Relaxed structures from a DFT study of La on Hf's site in HfO2 (P21/c)

They can include metastable forms and reference structures, such as a clean host or a free molecule. Learned potentials proposed many of the starting structures, and made any amorphous part.

A periodic cell (Hf23LaO48, charge +1), relaxed in DD-RSH-CAM:
72
Lattice="5.9776 -5.1817 -5.2301 5.9776 5.1817 -5.2301 3.3847 0 10.4407" pbc="T T T"
O 8.524 0.943 -7.03
Hf 10.208 -0.182 -6.708
Hf 7.314 -2.73 -6.285
Hf 7.304 2.407 -6.297
O 9.032 -1.638 -5.996
O 10.92 1.303 -5.225
O 6.094 3.817 -5.231
O 11.342 -1.254 -5.081
O 6.225 -1.223 -5.086
O 8.062 -3.253 -4.4
O 8.036 1.787 -4.386
Hf 9.769 -2.337 -4.118
Hf 9.769 2.792 -4.064
Hf 11.934 0.134 -3.663
Hf 6.879 0.253 -3.688
O 8.624 -0.797 -3.382
O 5.303 1.323 -2.708
O 10.431 1.329 -2.67
O 5.312 -3.715 -2.571
O 10.905 -1.291 -2.471
O 5.784 -1.236 -2.478
O 5.685 3.764 -2.393
O 12.853 1.065 -2.042
O 2.503 0.929 -1.776
O 7.624 0.905 -1.802
Hf 14.444 -0.192 -1.563
Hf 9.311 -0.172 -1.497
Hf 4.183 -0.15 -1.49
Hf 6.312 -2.61 -1.071
O 7.589 -4.294 -0.96
Hf 6.446 2.367 -1.044
O 8.129 -1.695 -0.764
O 3.008 -1.622 -0.667
O 8.193 3.453 -0.743
O 4.886 1.268 -0.065
O 10.047 1.264 -0.085
O 10.459 -1.25 0.144
O 5.36 -1.259 0.169
O 7.478 -3.85 0.406
O 7.226 1.662 0.807
O 12.39 1.665 0.754
Hf 9.006 -2.332 1.083
Hf 8.905 2.784 1.117
La 0.938 0.129 1.49
Hf 6.024 0.229 1.579
Hf 11.166 0.244 1.551
O 7.695 -0.986 1.85
O 12.856 -0.848 1.86
O 7.671 4.225 1.874
O 2.836 -0.877 2.045
O 9.592 -3.816 2.451
O 9.588 1.342 2.513
O 4.454 1.348 2.553
O 10.049 -1.291 2.732
O 10.033 3.884 2.719
O 5.067 -1.33 2.827
O 6.816 0.939 3.389
Hf 8.485 -0.201 3.72
Hf 3.533 -0.287 3.855
Hf 5.614 2.398 4.148
Hf 5.651 -2.818 4.161
O 7.276 -1.62 4.516
O 7.177 3.615 4.49
O 9.074 -3.825 4.997
O 4.111 1.266 5.141
O 9.145 1.252 5.114
O 4.529 -1.274 5.398
O 6.362 1.698 6.018
Hf 8.057 -2.339 6.322
Hf 8.003 2.804 6.332
Hf 5.169 0.226 6.79
O 6.836 -0.907 7.128

A periodic cell (Hf23LaO48, charge -1), relaxed in DD-RSH-CAM:
72
Lattice="5.9776 -5.1817 -5.2301 5.9776 5.1817 -5.2301 3.3847 0 10.4407" pbc="T T T"
O 8.448 0.836 -7.034
Hf 10.196 -0.203 -6.776
Hf 7.315 -2.77 -6.33
Hf 7.287 2.367 -6.335
O 9.053 -1.705 -6.088
O 10.862 1.232 -5.32
O 6.084 3.778 -5.279
O 11.347 -1.251 -5.115
O 6.216 -1.245 -5.128
O 8.053 -3.242 -4.463
O 8.013 1.773 -4.412
Hf 9.776 -2.343 -4.166
Hf 9.803 2.762 -4.153
Hf 6.87 0.206 -3.712
Hf 11.985 0.214 -3.71
O 8.632 -0.796 -3.446
O 5.291 1.273 -2.748
O 10.418 1.336 -2.723
O 5.218 -3.77 -2.638
O 5.814 -1.326 -2.513
O 10.887 -1.318 -2.507
O 5.655 3.712 -2.458
O 2.484 0.847 -1.785
O 7.601 0.86 -1.812
O 12.708 0.856 -1.827
O 7.674 -4.311 -1.631
Hf 14.421 -0.223 -1.572
Hf 4.221 -0.231 -1.537
Hf 9.325 -0.202 -1.539
Hf 6.449 -2.814 -1.081
Hf 6.423 2.346 -1.08
O 3.021 -1.72 -0.79
O 8.166 -1.717 -0.816
O 8.16 3.425 -0.826
O 4.867 1.243 -0.117
O 9.991 1.259 -0.124
O 5.351 -1.267 0.095
O 10.453 -1.251 0.102
O 7.167 1.718 0.81
O 12.29 1.736 0.801
O 7.144 -3.402 0.855
Hf 8.893 -2.375 1.074
Hf 8.887 2.788 1.061
La 0.946 0.127 1.461
Hf 5.995 0.193 1.54
Hf 11.126 0.213 1.505
O 12.847 -0.84 1.748
O 7.744 -0.843 1.79
O 7.727 4.319 1.775
O 2.889 -0.881 1.87
O 9.567 -3.852 2.45
O 9.549 1.338 2.478
O 4.452 1.351 2.497
O 10.027 -1.328 2.702
O 10.033 3.842 2.674
O 5.069 -1.346 2.763
O 6.751 0.88 3.41
Hf 3.392 -0.224 3.741
Hf 8.456 -0.214 3.684
Hf 5.603 -2.805 4.138
Hf 5.552 2.383 4.12
O 7.292 -1.702 4.43
O 7.205 3.481 4.398
O 9.049 -3.855 4.973
O 9.116 1.221 5.094
O 4.03 1.26 5.122
O 4.48 -1.26 5.336
O 6.301 1.705 6.02
Hf 8.051 -2.384 6.302
Hf 7.988 2.764 6.281
Hf 5.137 0.198 6.756
O 6.861 -0.884 7.038

A periodic cell (Hf23LaO48, net moment 1 μB), relaxed in DD-RSH-CAM:
72
Lattice="5.9776 -5.1817 -5.2301 5.9776 5.1817 -5.2301 3.3847 0 10.4407" pbc="T T T"
O 8.439 0.822 -7.035
Hf 10.18 -0.21 -6.777
Hf 7.285 2.359 -6.336
O 9.062 -1.744 -6.06
O 10.864 1.232 -5.33
O 6.079 3.767 -5.275
O 6.219 -1.254 -5.149
O 11.385 -1.239 -5.126
O 8.021 1.748 -4.414
O 7.971 -3.052 -4.271
Hf 9.923 -2.321 -4.15
Hf 9.802 2.757 -4.161
Hf 6.852 0.201 -3.724
Hf 12.014 0.246 -3.719
O 8.585 -0.922 -3.473
O 5.293 1.268 -2.74
O 10.413 1.314 -2.737
O 5.21 -3.783 -2.649
O 5.797 -1.328 -2.525
O 10.903 -1.312 -2.526
O 5.663 3.716 -2.471
O 7.622 0.846 -1.845
O 12.725 0.876 -1.838
O 2.45 0.845 -1.698
O 7.672 -4.32 -1.641
Hf 14.425 -0.228 -1.57
Hf 4.208 -0.236 -1.525
Hf 9.337 -0.21 -1.535
Hf 6.445 -2.816 -1.102
Hf 6.446 2.33 -1.104
O 3.02 -1.738 -0.792
O 8.161 -1.709 -0.823
O 8.169 3.414 -0.849
O 4.849 1.257 -0.107
O 9.991 1.252 -0.133
O 5.35 -1.263 0.083
O 10.453 -1.252 0.086
O 7.151 -3.394 0.833
O 7.16 1.711 0.789
O 12.293 1.731 0.796
Hf 8.893 -2.372 1.052
Hf 8.883 2.785 1.057
La 0.92 0.092 1.475
Hf 6 0.177 1.535
Hf 11.126 0.217 1.494
O 12.839 -0.854 1.76
O 2.902 -0.842 1.834
O 7.743 -0.85 1.791
O 7.733 4.317 1.777
O 9.569 -3.839 2.444
O 9.549 1.336 2.472
O 4.466 1.359 2.494
O 10.028 -1.324 2.685
O 10.027 3.843 2.68
O 5.058 -1.353 2.758
O 6.751 0.881 3.406
Hf 3.394 -0.224 3.738
Hf 8.444 -0.207 3.68
Hf 5.599 -2.804 4.135
Hf 10.663 -2.725 4.051
Hf 5.559 2.375 4.132
O 7.286 -1.695 4.438
O 7.202 3.486 4.409
O 9.096 -3.846 4.976
O 9.111 1.211 5.099
O 4.028 1.258 5.117
O 4.474 -1.261 5.342
O 6.29 1.698 6.036
Hf 8.039 -2.38 6.304
Hf 7.981 2.754 6.284
Hf 5.122 0.185 6.762
O 6.846 -0.877 7.056
